Trigonal MgZn2P2 from first principles

The starting structure is a calculated one, made by putting other elements into a structure from the Materials Project or the Crystallography Open Database and relaxing it with the learned potential PET-OMat.

How was it computed?
We optimised the atoms and lattice with plane-wave HSE06 in our DFT code, keeping the symmetry. For comparison we relaxed it with r2SCAN (our DFT code) and the machine-learned potential MACE-MPA-0.

Computing times, on virtual CPUs of a shared AMD EPYC server
Method | k-points | One run
HSE06 (our DFT code) | 7×7×4 | 34 s on 2 CPUs
HSE06 (VASP) | 4×4×3 | not given
r2SCAN (our DFT code) | 7×7×4 | 14 s on 1 CPU
LAK (VASP) | 7×7×4 | not given
TASK (VASP) | 7×7×4 | not given
HISS (our DFT code) | 4×4×2 | 22 s on 1 CPU
MACE-MPA-0 | n/a | under 1 s on 1 CPU
One run is the wall time to compute the 5-atom cell from scratch, at fixed geometry with those k-points, plus any analysis of its bands, orbitals and charges, which differs between methods. Semilocal runs correct the energies, forces and stresses of HSE06 (VASP) for a coarse k-mesh, and a single run's time leaves them out.

The formation energy's elemental references include orthorhombic P.

Where are the atoms?
data_MgZn2P2
_symmetry_space_group_name_H-M 'P-3m1'
_symmetry_Int_Tables_number 164
_cell_length_a 3.944
_cell_length_b 3.944
_cell_length_c 6.488
_cell_angle_alpha 90
_cell_angle_beta 90
_cell_angle_gamma 120
loop_
_atom_site_label
_atom_site_fract_x
_atom_site_fract_y
_atom_site_fract_z
Mg1 0 0 0
P1 0.6667 0.3333 0.2421
Zn1 0.3333 0.6667 0.3663

What does the calculation predict?
Property | HSE06 | r2SCAN | MACE-MPA-0
Band gap (eV) | 1.19 | 0.93 | n/a
Formation energy (eV/atom) | −0.470 | −0.483 | −0.368
Volume per atom (Å³) | 17.48 | 17.27 | 17.90
Bulk modulus (GPa) | n/a | n/a | 77
Harmonic-mean electron mass (m_e) | n/a | 0.227 | n/a
Harmonic-mean hole mass (m_e) | n/a | 0.32 | n/a

In HSE06 the gap is indirect; the valence edge is mainly P p. Local-orbital PBEsol in the program CP2K disagrees on the band gap, giving 0.33 eV. All-electron PBEsol in the program FLEUR disagrees on the band gap, giving 0.42 eV.

What is known of its stability?
At 0 K, PBEsol in the program Quantum ESPRESSO finds no imaginary vibration at the zone centre.